Relaxed structures: BaCuPS4

One point defect at a time was put into BaCuPS4: P vacancy; Cu vacancy. The perfect cell has 28 atoms. Its lattice was held, and the atoms relaxed.

BaCuPS4 (I-4), relaxed in r2SCAN+rVV10 (our DFT code):
{"group": "I-4", "cell": {"a": 6.807, "c": 7.751}, "sites": [["Ba", "2a", 0, 0, 0], ["Cu", "2b", 0, 0, 0.5], ["P", "2c", 0, 0.5, 0.25], ["S", "8g", 0.1366, 0.2658, 0.3714]]}

BaCuPS4 (I-4), relaxed in LDA (SIESTA):
{"group": "I-4", "cell": {"a": 6.731, "c": 7.507}, "sites": [["Ba", "2a", 0, 0, 0], ["Cu", "2b", 0, 0, 0.5], ["P", "2c", 0, 0.5, 0.25], ["S", "8g", 0.146, 0.2575, 0.3644]]}

A neutral P vacancy in BaCuPS4 (I-4), 28-atom cell, spin-polarized, relaxed in r2SCAN (our DFT code):
27
Lattice="6.8029 -6.8029 0 6.8029 6.8029 0 6.8029 0 7.9474" pbc="T T T"
S 10.51 0.974 0.109
S 6.484 -3.651 0.413
Ba 7.181 6.732 0.416
Cu 4.224 -3.682 0.538
S 3.368 -1.713 0.96
S 9.021 -1.756 1.262
S 4.627 1.472 1.304
P 10.018 -0.02 1.836
S 4.834 -0.475 1.9
S 11.681 -0.697 2.857
S 8.684 1.154 2.871
S 15.282 0.412 3.361
Ba 9.966 -3.733 3.79
Cu 13.211 0.721 3.784
S 7.016 -2.17 3.979
Ba 9.825 4.349 4.096
Cu 7.306 0.04 4.228
S 12.114 1.999 5.203
S 13.7 -2.161 5.357
S 12.81 -5.453 5.531
P 13.221 3.686 5.706
P 13.867 -3.897 6.402
S 9.023 2.263 6.514
S 11.867 4.877 6.73
S 14.865 3.278 6.826
Cu 16.88 -2.91 7.636
Ba 13.863 0.322 7.625

A neutral P vacancy in BaCuPS4 (I-4), 28-atom cell, spin-polarized, relaxed in PBEsol (our DFT code):
27
Lattice="6.7555 -6.7555 0 6.7555 6.7555 0 6.7555 0 7.7217" pbc="T T T"
S 10.509 0.959 0.074
S 6.445 -3.578 0.446
Ba 13.839 -0.022 0.423
Cu 4.197 -3.656 0.509
S 3.326 -1.699 0.892
S 8.921 -1.75 1.222
S 4.579 1.488 1.233
S 4.784 -0.459 1.836
P 9.957 -0.028 1.799
S 11.596 -0.744 2.835
S 8.596 1.174 2.776
S 15.185 0.363 3.258
Ba 9.817 -3.727 3.67
Cu 13.122 0.671 3.722
S 6.953 -2.142 3.818
Ba 9.798 4.308 3.984
Cu 7.214 0.049 4.086
S 12.01 1.976 5.076
S 13.683 -2.099 5.158
S 12.689 -5.399 5.363
P 13.136 3.657 5.559
P 13.787 -3.845 6.208
S 8.978 2.213 6.323
S 14.815 3.238 6.639
S 11.787 4.849 6.6
Cu 16.773 -2.93 7.445
Ba 13.789 0.34 7.405

A neutral P vacancy in BaCuPS4 (I-4), 28-atom cell, spin-polarized, relaxed in r2SCAN+rVV10 (our DFT code):
27
Lattice="6.8065 -6.8065 0 6.8065 6.8065 0 6.8065 0 7.7513" pbc="T T T"
S 10.494 0.988 0.036
Ba 7.246 6.669 0.386
Cu 4.246 -3.685 0.511
S 6.507 -3.728 0.486
S 3.409 -1.692 0.868
S 9.012 -1.745 1.233
S 4.648 1.499 1.277
P 10.021 -0.004 1.764
S 4.86 -0.456 1.856
S 11.691 -0.683 2.779
S 8.693 1.174 2.802
S 15.307 0.434 3.351
Cu 13.22 0.74 3.678
Ba 10.018 -3.708 3.756
S 7.036 -2.188 3.844
Ba 9.803 4.353 3.979
Cu 7.302 0.016 4.1
S 12.098 2.019 5.07
S 13.664 -2.199 5.231
S 12.799 -5.48 5.381
P 13.203 3.708 5.572
P 13.863 -3.937 6.268
S 9.021 2.23 6.348
S 11.833 4.902 6.564
S 14.832 3.335 6.733
Ba 13.887 0.346 7.403
Cu 16.881 -2.946 7.461

A neutral P vacancy in BaCuPS4 (I-4), 28-atom cell, spin-polarized, relaxed in LDA (SIESTA):
27
Lattice="6.7308 -6.7308 0 6.7308 6.7308 0 6.7308 0 7.5073" pbc="T T T"
S 10.505 0.993 0.032
Ba 7.08 6.63 0.397
Cu 4.221 -3.555 0.484
S 6.477 -3.624 0.512
S 3.345 -1.55 0.773
S 8.904 -1.805 1.134
S 4.725 1.81 1.194
S 4.79 -0.237 1.728
P 9.923 -0.064 1.728
S 8.516 1.146 2.661
S 11.558 -0.791 2.788
S 15.168 0.389 3.247
S 6.789 -2.183 3.622
Cu 13.075 0.667 3.632
Ba 9.796 -3.631 3.658
Cu 7.059 0.015 3.898
Ba 9.773 4.282 3.865
S 13.626 -2.105 4.986
S 11.928 1.929 4.994
S 12.526 -5.369 5.165
P 13.021 3.655 5.43
P 13.716 -3.87 6.028
S 8.909 2.074 6.071
S 14.745 3.356 6.519
S 11.632 4.791 6.474
Ba 13.85 0.377 7.127
Cu 10.142 3.364 7.481

A neutral Cu vacancy in BaCuPS4 (I-4), 28-atom cell, relaxed in r2SCAN (our DFT code):
{"group": "I-4", "cell": {"a": 9.621, "c": 15.895}, "sites": [["Ba", "4e", 0, 0, 0.2468], ["Ba", "4f", 0, 0.5, 0.0012], ["Cu", "2b", 0, 0, 0.5], ["Cu", "2c", 0, 0.5, 0.25], ["Cu", "2d", 0, 0.5, 0.75], ["P", "8g", 0.2176, 0.2401, 0.6141], ["S", "8g", 0.0144, 0.1925, 0.5844], ["S", "8g", 0.0671, 0.7019, 0.322], ["S", "8g", 0.0762, 0.697, 0.8165], ["S", "8g", 0.1645, 0.2074, 0.0161]]}

A neutral Cu vacancy in BaCuPS4 (I-4), 28-atom cell, relaxed in PBEsol (our DFT code):
{"group": "I-4", "cell": {"a": 9.554, "c": 15.443}, "sites": [["Ba", "4e", 0, 0, 0.2472], ["Ba", "4f", 0, 0.5, 0.0013], ["Cu", "2b", 0, 0, 0.5], ["Cu", "2c", 0, 0.5, 0.25], ["Cu", "2d", 0, 0.5, 0.75], ["P", "8g", 0.2173, 0.2406, 0.6129], ["S", "8g", 0.0113, 0.1934, 0.5843], ["S", "8g", 0.0657, 0.7022, 0.3211], ["S", "8g", 0.0705, 0.697, 0.8187], ["S", "8g", 0.1642, 0.2085, 0.0111]]}

A neutral Cu vacancy in BaCuPS4 (I-4), 28-atom cell, relaxed in r2SCAN+rVV10 (our DFT code):
{"group": "I-4", "cell": {"a": 9.626, "c": 15.503}, "sites": [["Ba", "4e", 0, 0, 0.242], ["Ba", "4f", 0, 0.5, 0.002], ["Cu", "2b", 0, 0, 0.5], ["Cu", "2c", 0, 0.5, 0.25], ["Cu", "2d", 0, 0.5, 0.75], ["P", "8g", 0.2162, 0.2405, 0.6133], ["S", "8g", 0.0124, 0.193, 0.5849], ["S", "8g", 0.0681, 0.7034, 0.3205], ["S", "8g", 0.0743, 0.6966, 0.8173], ["S", "8g", 0.1663, 0.2084, 0.0122]]}

A neutral Cu vacancy in BaCuPS4 (I-4), 28-atom cell, relaxed in LDA (SIESTA):
{"group": "I-4", "cell": {"a": 9.519, "c": 15.015}, "sites": [["Ba", "4e", 0, 0, 0.2414], ["Ba", "4f", 0, 0.5, 0.0039], ["Cu", "2b", 0, 0, 0.5], ["Cu", "2c", 0, 0.5, 0.25], ["Cu", "2d", 0, 0.5, 0.75], ["P", "8g", 0.2128, 0.2421, 0.6108], ["S", "8g", 0.0037, 0.1951, 0.5864], ["S", "8g", 0.0632, 0.6969, 0.8227], ["S", "8g", 0.0667, 0.7047, 0.3202], ["S", "8g", 0.1697, 0.2096, 0.0036]]}
